Relaxed structures: AlTaS4

In AlTaS4, a fraction x of the S atoms was replaced by Se. Every composition used one cell of 12 atoms with 8 of these sites, and the atoms and the lattice relaxed.

AlTaS4 (P2/m), relaxed in r2SCAN+D3(BJ) (VASP):
{"group": "P2/m", "cell": {"a": 6.02, "b": 3.426, "c": 6.219, "beta": 109.1}, "sites": [["Al", "1a", 0, 0, 0], ["S", "2m", 0.2558, 0, 0.7542], ["S", "2n", 0.2365, 0.5, 0.2272], ["Ta", "1e", 0.5, 0.5, 0]]}

AlTaS4 (P2/m), relaxed in rev-vdW-DF2 (VASP):
{"group": "P2/m", "cell": {"a": 6.042, "b": 3.423, "c": 6.207, "beta": 109.61}, "sites": [["Al", "1a", 0, 0, 0], ["S", "2m", 0.2538, 0, 0.7497], ["S", "2n", 0.2395, 0.5, 0.231], ["Ta", "1e", 0.5, 0.5, 0]]}

AlTaSeS3 (C2/m), unstable to distortion according to a learned potential, relaxed in rev-vdW-DF2 (VASP):
{"group": "C2/m", "cell": {"a": 12.223, "b": 6.872, "c": 7.222, "beta": 124.32}, "sites": [["Al", "2a", 0, 0, 0], ["Al", "2b", 0, 0.5, 0], ["S", "4i", 0.2481, 0.5, 0.7562], ["S", "8j", 0.006, 0.2511, 0.7765], ["Se", "4i", 0.2376, 0, 0.7225], ["Ta", "4e", 0.25, 0.25, 0]]}

AlTaSe2S2 (P-1), unstable to distortion according to a learned potential, relaxed in rev-vdW-DF2 (VASP):
{"group": "P-1", "cell": {"a": 6.961, "b": 7.094, "c": 7.212, "alpha": 60.94, "beta": 88.5, "gamma": 60.65}, "sites": [["Al", "1a", 0, 0, 0], ["Al", "1d", 0.5, 0, 0], ["S", "2i", 0.2327, 0.0253, 0.2156], ["S", "2i", 0.2399, 0.5099, 0.235], ["Se", "2i", 0.2531, 0.5103, 0.7304], ["Se", "2i", 0.2576, 0.0002, 0.7487], ["Ta", "1c", 0, 0.5, 0], ["Ta", "1e", 0.5, 0.5, 0]]}

AlTaSe3S (C2/m), unstable to distortion according to a learned potential, relaxed in rev-vdW-DF2 (VASP):
{"group": "C2/m", "cell": {"a": 12.538, "b": 6.969, "c": 7.488, "beta": 124.5}, "sites": [["Al", "4e", 0.25, 0.25, 0], ["S", "4i", 0.2386, 0.5, 0.2088], ["Se", "4i", 0.2479, 0.5, 0.757], ["Se", "8j", 0.0091, 0.2487, 0.263], ["Ta", "2a", 0, 0, 0], ["Ta", "2b", 0, 0.5, 0]]}

AlTaSe4 (P2/m), relaxed in r2SCAN+D3(BJ) (VASP):
{"group": "P2/m", "cell": {"a": 6.322, "b": 3.555, "c": 6.581, "beta": 109.46}, "sites": [["Al", "1a", 0, 0, 0], ["Se", "2m", 0.2528, 0, 0.7486], ["Se", "2n", 0.2415, 0.5, 0.2331], ["Ta", "1e", 0.5, 0.5, 0]]}
